Relaxed structures: PtAs2

In PtAs2, every Pt atom was replaced by Ni or Pd. Each began in the structure of PtAs2, and the atoms and the lattice relaxed within its symmetry.

NiAs2 (Pa-3), relaxed in PBEsol (Quantum ESPRESSO):
{"group": "Pa-3", "cell": {"a": 5.72}, "sites": [["As", "8c", 0.124, 0.624, 0.876], ["Ni", "4a", 0, 0, 0]]}

PdAs2 (Pa-3), relaxed in PBEsol (Quantum ESPRESSO):
{"group": "Pa-3", "cell": {"a": 5.997}, "sites": [["As", "8c", 0.1174, 0.6174, 0.8826], ["Pd", "4a", 0, 0, 0]]}

NiAs2 (Pa-3), held on the lattice of PtAs2, relaxed in PBEsol (Quantum ESPRESSO):
{"group": "Pa-3", "cell": {"a": 5.987}, "sites": [["As", "8c", 0.1216, 0.6216, 0.8784], ["Ni", "4a", 0, 0, 0]]}
